Relaxed structures: RhCoAl2

In RhCoAl2, every Co atom was replaced by Ni, Mo, Ru or Ir. Each began in the structure of RhCoAl2, and the atoms and the lattice relaxed within its symmetry.

RhNiAl2 (P4/mmm), relaxed in PBE (VASP):
{"group": "P4/mmm", "cell": {"a": 4.21, "c": 2.923}, "sites": [["Al", "2f", 0, 0.5, 0], ["Ni", "1b", 0, 0, 0.5], ["Rh", "1d", 0.5, 0.5, 0.5]]}

RhRuAl2 (P4/mmm), relaxed in PBE (VASP):
{"group": "P4/mmm", "cell": {"a": 4.235, "c": 3.008}, "sites": [["Al", "2f", 0, 0.5, 0], ["Rh", "1d", 0.5, 0.5, 0.5], ["Ru", "1b", 0, 0, 0.5]]}

RhIrAl2 (P4/mmm), relaxed in PBE (VASP):
{"group": "P4/mmm", "cell": {"a": 4.265, "c": 2.996}, "sites": [["Al", "2f", 0, 0.5, 0], ["Ir", "1b", 0, 0, 0.5], ["Rh", "1d", 0.5, 0.5, 0.5]]}

RhRuAl2 (P4/mmm), held on the lattice of RhCoAl2, relaxed in PBE (VASP):
{"group": "P4/mmm", "cell": {"a": 4.144, "c": 2.946}, "sites": [["Al", "2f", 0, 0.5, 0], ["Rh", "1d", 0.5, 0.5, 0.5], ["Ru", "1b", 0, 0, 0.5]]}
